Orthorhombic YSc2CuAl3Ge2 from first principles

The starting structure is a calculated one from the Open Quantum Materials Database.

How was it computed?
We optimised the atoms and lattice with plane-wave r2SCAN in VASP, keeping the symmetry. For comparison we relaxed it with the machine-learned potential PET-MAD-S 1.6.

Computing times, on virtual CPUs of a shared Intel Xeon server
Method | k-points | One run
r2SCAN (VASP) | 8×6×6 | not given
r2SCAN (GPAW) | 8×6×6 | 5.5 min on 8 CPUs
OFR2 (VASP) | 8×6×6 | not given
PET-MAD-S 1.6 | n/a | under 1 s on 1 CPU
One run is the wall time to compute the 9-atom cell from scratch, at fixed geometry with those k-points, plus any analysis of its bands, orbitals and charges, which differs between methods.

The density of states is a broadened average over interpolated bands, and can be 20% or more from the value at the Fermi level itself.

Where are the atoms?
The crystal is orthorhombic (Amm2). Its primitive cell in extended XYZ format, in Å:
9
Lattice="4.0262 0 0 0 5.9304 3.3922 0 -5.9304 3.3922" pbc="T T T"
Al 2.013 0 4.354
Al 2.013 1.395 1.981
Al 2.013 -1.395 1.981
Sc 0 2.396 4.108
Sc 0 -2.396 4.108
Cu 0 0 2.848
Ge 2.013 -3.889 2.737
Ge 2.013 3.889 2.737
Y 0 0 0.008

What does the calculation predict?
Property | Method and value
Formation energy (eV/atom) | r2SCAN gives −0.699, PET-MAD-S 1.6 gives −0.697
Volume per atom (Å³) | r2SCAN gives 18.00, PET-MAD-S 1.6 gives 17.89
Bulk modulus (GPa) | PET-MAD-S 1.6 gives 89
Density of states at E_F (states/eV per atom) | r2SCAN gives 0.44

It has no band gap in r2SCAN.

What is known of its stability?
At 0 K, PET-MAD-S 1.6 finds no imaginary vibration in a supercell of 72 atoms.